Relaxed structures: LaScTe

Films of LaScTe with (100) faces were cut to different thicknesses. Each has the bulk's composition, and bare surfaces. Indices refer to the conventional cell of the ordered crystal (P4/nmm). The in-plane lattice was held at the bulk's, and all atoms relaxed.

LaScTe (P4/nmm), relaxed in PBE:
{"group": "P4/nmm", "origin": 2, "cell": {"a": 4.434, "c": 8.584}, "sites": [["La", "2c", 0.25, 0.25, 0.6472], ["Sc", "2a", 0.25, 0.75, 0], ["Te", "2c", 0.25, 0.25, 0.2489]]}

The (100) surface of LaScTe (P4/nmm), 4.4 Å film, relaxed in PBE:
6
Lattice="4.4341 0 0 0 8.5837 0 0 0 15.217" pbc="T T F"
Te 0 1.976 6.322
Sc 2.217 8.485 6.503
La 0 5.53 6.703
La 2.217 3.053 8.514
Sc 0 0.099 8.714
Te 2.217 6.608 8.895

The (100) surface of LaScTe (P4/nmm), 6.7 Å film, relaxed in PBE:
9
Lattice="4.4341 0 0 0 8.5837 0 0 0 17.4341" pbc="T T F"
Te 0 2.116 6.488
La 0 5.609 6.541
Sc 2.217 8.537 6.527
La 2.217 3.09 8.717
Te 2.217 6.448 8.717
Sc 0 8.548 8.717
Te 0 2.116 10.946
La 0 5.609 10.893
Sc 2.217 8.537 10.908

The (100) surface of LaScTe (P4/nmm), 8.9 Å film, relaxed in PBE:
12
Lattice="4.4341 0 0 0 8.5837 0 0 0 19.6511" pbc="T T F"
Te 0 2.031 6.42
Sc 2.217 8.469 6.537
La 0 5.573 6.58
La 2.217 3.036 8.629
Sc 0 8.548 8.713
Te 2.217 6.402 8.788
Sc 2.217 0.035 10.939
Te 0 2.181 10.863
La 0 5.548 11.023
Sc 0 0.114 13.114
La 2.217 3.011 13.071
Te 2.217 6.553 13.231

The (100) surface of LaScTe (P4/nmm), 11.1 Å film, relaxed in PBE:
15
Lattice="4.4341 0 0 0 8.5837 0 0 0 21.8682" pbc="T T F"
Te 0 2.085 6.443
Sc 2.217 8.51 6.528
La 0 5.592 6.562
Sc 0 0.007 8.721
La 2.217 3.06 8.657
Te 2.217 6.45 8.741
Sc 2.217 0.026 10.934
Te 0 2.194 10.934
La 0 5.566 10.934
Sc 0 0.007 13.147
Te 2.217 6.45 13.128
La 2.217 3.06 13.211
La 0 5.592 15.306
Sc 2.217 8.51 15.34
Te 0 2.085 15.425
